Computed properties of W2TaMoC2N2 (P3m1)

W2TaMoC2N2 was built from WMoCN (P-3m1; itself made from MoN by substitution) by making a 1 + 1 superlattice of Mo and Ta (0001) planes.

Method
VASP relaxed the cell in r2SCAN, with PBE PAW potentials (C, N, Mo_sv, Ta_pv, W_sv), a 520 eV cutoff, Gaussian smearing of 0.1 eV. A copy was also relaxed with PBE (VASP) and the machine-learned potential PET-OMat-S.

Computing times, on virtual CPUs of a shared server
Method | k-points | One run
r2SCAN (VASP) | 14×14×3 | not given
r2SCAN (GPAW) | 14×14×3 | 2.9 min on 8 CPUs
PBE (VASP) | 14×14×3 | not given
SCAN (GPAW) | 14×14×3 | 4.8 min on 6 CPUs
PET-OMat-S | n/a | under 1 s on 1 CPU
One run is the wall time to compute the 8-atom cell from scratch, at fixed geometry with those k-points, plus any analysis of its bands, orbitals and charges, which differs between methods.

The density of states is a broadened average over interpolated bands, and can be 20% or more from the value at the Fermi level itself. The formation energy's elemental references include diamond-cubic C.

Structure
data_W2TaMoC2N2
_symmetry_space_group_name_H-M 'P3m1'
_symmetry_Int_Tables_number 156
_cell_length_a 2.907
_cell_length_b 2.907
_cell_length_c 11.488
_cell_angle_alpha 90
_cell_angle_beta 90
_cell_angle_gamma 120
loop_
_atom_site_label
_atom_site_fract_x
_atom_site_fract_y
_atom_site_fract_z
C1 0.3333 0.6667 0.3791
C2 0.6667 0.3333 0.6306
N1 0.6667 0.3333 0.8718
N2 0.3333 0.6667 0.1209
Ta1 0 0 0.2502
Mo1 0 0 0.7488
W1 0 0 0.5013
W2 0 0 0.9974

Properties
Formation energy (eV/atom): r2SCAN gives −0.382, PBE gives −0.319, PET-OMat-S gives −0.363
Volume per atom (Å³): r2SCAN gives 10.51, PBE gives 10.60, PET-OMat-S gives 10.59
Bulk modulus (GPa): PET-OMat-S gives 359
Density of states within 0.4 eV of E_F (states/eV per atom): r2SCAN gives 0.28, PBE gives 0.30

It has no band gap in r2SCAN.

Stability
At 0 K, PET-OMat-S finds it unstable, with imaginary vibration in a supercell of 32 atoms (down to 30i cm⁻¹).